Magnetic moments of Mg4V2O9 (P-3c1)

The starting structure is that of Zn4Nb2O9 (P-3c1), with Nb replaced by V, and Zn replaced by Mg.

Method
VASP relaxed the atoms and the lattice in PBE+U, with PBE PAW potentials (O, Mg, V_pv), a 520 eV cutoff, Gaussian smearing of 0.05 eV, U = 3.25 eV on V d and 5×5×2 k-points along the computed cell's own vectors. r2SCAN was run once at that geometry, with no U, from the same starting spins. The spins are collinear and spin–orbit coupling is left out, so no moment has an orbital part. An atom's moment is the part within a sphere round it, so the atoms' moments needn't add up to the cell's.

Computing times, on virtual CPUs of a shared Intel Xeon server
Method | k-points | Work | Runs | Total CPU time
PBE+U (VASP) | 5×5×2 | 1 cell of 30 atoms, relaxed | 4 | 62 min
r2SCAN (VASP) | 5×5×2 | 1 cell of 30 atoms, fixed geometry | 1 | 46 min
A total includes any relaxation, mostly from another method's geometry, and further runs for band edges, spin states, other properties or references, whose cells and meshes can differ.

The PBE+U formation energy is against the pure elements, each relaxed by the same method but with no U on V. It includes the fitted corrections of Wang et al. (2021) that the Materials Project uses: −0.687 eV for each O and −1.700 eV for each V. In a test on known compounds, such values lay typically 0.05 eV per atom from measured enthalpies, and over 0.18 in one case of ten. It doesn't show whether the crystal is stable against other compounds.

Results
Property | Method and value
Net spin moment of the 30-atom cell | PBE+U gives 0.00 μB, r2SCAN gives 0.00 μB
Formation energy | PBE+U gives −2.765 eV/atom
Volume | PBE+U gives 10.29 Å³ per atom

In PBE+U the state given has no atom with a moment of 0.1 μB or more, and a gap at the computed k-points. Its spins started with sizes of 3 μB on V. The crystal was first relaxed from a start with parallel spins, and two other patterns of signs were then tried at that geometry. Both ended with much the same moments as the first. An order that wasn't tried may lie lower. The relaxation kept the symmetry of the atoms and their starting spins. Any distortions of under 0.02 Å were then averaged out.

Structure
The crystal is trigonal, P-3c1 (No. 165), with a = 5.084 Å, c = 13.793 Å. These and the sites are of the conventional cell, and the computed one has 30 atoms.

Element | Site | Position | Spin moment in PBE+U (μB) | Spin moment in r2SCAN (μB)
O | 6f | 0, 0.2833, 1/4 | 0.00 | 0.00
O | 12g | 0.3325, 0.3025, 0.0867 | 0.00 | 0.00
Mg | 4d | 1/3, 2/3, 0.0201 | 0.00 | 0.00
Mg | 4d | 2/3, 1/3, 0.1918 | 0.00 | 0.00
V | 4c | 0, 0, 0.1457 | 0.00 | 0.00